Relaxed structures: CrMn2Pt

One point defect at a time was put into CrMn2Pt: Pt vacancy; Cr-on-Pt antisite; O interstitial. The perfect cell has 32 atoms. Its lattice was held, and the atoms relaxed.

A neutral Pt vacancy in CrMn2Pt (P4/mmm), 32-atom cell, spin-polarized, relaxed in PBEsol (doubtful):
{"group": "I4/mmm", "cell": {"a": 7.397, "c": 14.42}, "sites": [["Cr", "8f", 0.25, 0.25, 0.25], ["Cr", "8h", 0.243, 0.243, 0.5], ["Mn", "16n", 0, 0.246, 0.3788], ["Mn", "16n", 0, 0.2497, 0.1261], ["Pt", "2a", 0, 0, 0], ["Pt", "4c", 0, 0.5, 0], ["Pt", "4d", 0, 0.5, 0.25], ["Pt", "4e", 0, 0, 0.2532]]}

A neutral Cr-on-Pt antisite in CrMn2Pt (P4/mmm), 32-atom cell, spin-polarized, relaxed in PBEsol (doubtful):
{"group": "I4/mmm", "cell": {"a": 7.397, "c": 14.42}, "sites": [["Cr", "2b", 0, 0, 0.5], ["Cr", "8f", 0.25, 0.25, 0.25], ["Cr", "8h", 0.248, 0.248, 0], ["Mn", "16n", 0, 0.2454, 0.3791], ["Mn", "16n", 0, 0.251, 0.1255], ["Pt", "2a", 0, 0, 0], ["Pt", "4c", 0, 0.5, 0], ["Pt", "4d", 0, 0.5, 0.25], ["Pt", "4e", 0, 0, 0.2516]]}

A neutral O interstitial in CrMn2Pt (P4/mmm), 32-atom cell, spin-polarized, relaxed in PBEsol (doubtful):
{"group": "I4/mmm", "cell": {"a": 7.397, "c": 14.42}, "sites": [["Cr", "4e", 0, 0, 0.1384], ["Cr", "4e", 0, 0, 0.3762], ["Cr", "8g", 0, 0.5, 0.1259], ["Mn", "8i", 0, 0.2681, 0], ["Mn", "8j", 0, 0.2441, 0.5], ["Mn", "16n", 0, 0.2503, 0.2492], ["O", "2a", 0, 0, 0], ["Pt", "16m", 0.2481, 0.2481, 0.3747]]}
